Computed properties of TiPtO4 (Immm)

This crystal was built from SnPtO4 (P2/m) by replacing Sn by Ti, then rearranging the Ti and Pt atoms into a pattern of space group Immm.

Method
PBEsol: plane-wave DFT (Quantum ESPRESSO), gave the structure
SevenNet-l3i5: machine-learned potential, relaxed for itself
r2SCAN: meta-GGA DFT (VASP), at the PBEsol geometry

Computing times, on virtual CPUs of a shared Intel Xeon server
Method | k-points | One run
PBEsol (Quantum ESPRESSO) | 5×5×5 | 4.5 min on 16 CPUs
r2SCAN (VASP) | 5×5×5 | not given
SevenNet-l3i5 | n/a | 2 s on 1 CPU
One run is the wall time to compute the 24-atom cell from scratch, at fixed geometry with those k-points, plus any analysis of its bands, orbitals and charges, which differs between methods.

Spin-orbit coupling is left out of the properties listed below, though the crystal holds Pt.

Structure
data_TiPtO4
_symmetry_space_group_name_H-M 'Immm'
_symmetry_Int_Tables_number 71
_cell_length_a 6.466
_cell_length_b 6.469
_cell_length_c 12.191
_cell_angle_alpha 90
_cell_angle_beta 90
_cell_angle_gamma 90
loop_
_atom_site_label
_atom_site_fract_x
_atom_site_fract_y
_atom_site_fract_z
O1 0 0.3074 0
O2 0 0.3055 0.2454
O3 0.5 0.1926 0
O4 0.1953 0 0.3725
O5 0.1933 0 0.1302
Ti1 0 0.5 0.1239
Pt1 0.5 0 0.1275
Pt2 0 0 0
Ti2 0 0 0.2533
Pt3 0 0 0.5

Ti has 6 O at 1.92 to 1.98 Å; Pt has 6 O at 1.98 to 2.02 Å.

Stability
At 0 K, SevenNet-l3i5 finds a vibration that is very soft or unstable. In PBEsol another ordering, of space group P2/m, lies 14 meV/atom lower.

Properties
Band gap (eV): PBEsol gives 0.00, r2SCAN gives 0.32
Formation energy (eV/atom): PBEsol gives −1.835, SevenNet-l3i5 gives −1.721
Volume per atom (Å³): PBEsol gives 10.62, SevenNet-l3i5 gives 11.14
Harmonic-mean electron mass (m_e): r2SCAN gives 0.633
Harmonic-mean hole mass (m_e): r2SCAN gives 1.31

It has no band gap in PBEsol.